Crystal record: HfTiN (Pmn21)

The starting structure is that of Ti2N (P4_2/mnm), with 1/2 of the Ti replaced by Hf in one ordered arrangement.

We optimised the atoms and lattice with plane-wave PBEsol in VASP, keeping the symmetry. For comparison we relaxed it with the machine-learned potential PET-OMAD-S.

Computing times, on virtual CPUs of a shared server
Method | k-points | One run
PBEsol (VASP) | 12×7×7 | 3.6 min on 1 CPU
r2SCAN (VASP) | 12×7×7 | 6 min on 2 CPUs
PET-OMAD-S | n/a | under 1 s on 1 CPU
One run is the wall time to compute the 6-atom cell from scratch, at fixed geometry with those k-points, plus any analysis of its bands, orbitals and charges, which differs between methods.

The density of states is a broadened average over interpolated bands, and can be 20% or more from the value at the Fermi level itself.

Method | Formation energy (eV/atom) | Volume per atom (Å³) | Bulk modulus (GPa) | Density of states at E_F (states/eV per atom)
PBEsol | −1.408 | 13.55 | n/a | 0.47
PET-OMAD-S | −1.410 | 13.50 | 178 | n/a

It has no band gap in PBEsol, and the states at the Fermi level are mainly Ti d and Hf d.

At 0 K, PET-OMAD-S finds no imaginary vibration in a supercell of 48 atoms.

The crystal is orthorhombic (Pmn21). Its primitive cell in POSCAR format:
HfTiN
1.0
3.1188 0 0
0 5.1398 0
0 0 5.0719
N Ti Hf
2 2 2
Direct
0.5 0.2307 0.5041
0 0.7693 0.0041
0 0.0582 0.7134
0.5 0.9418 0.2134
0.5 0.5586 0.7825
0 0.4414 0.2825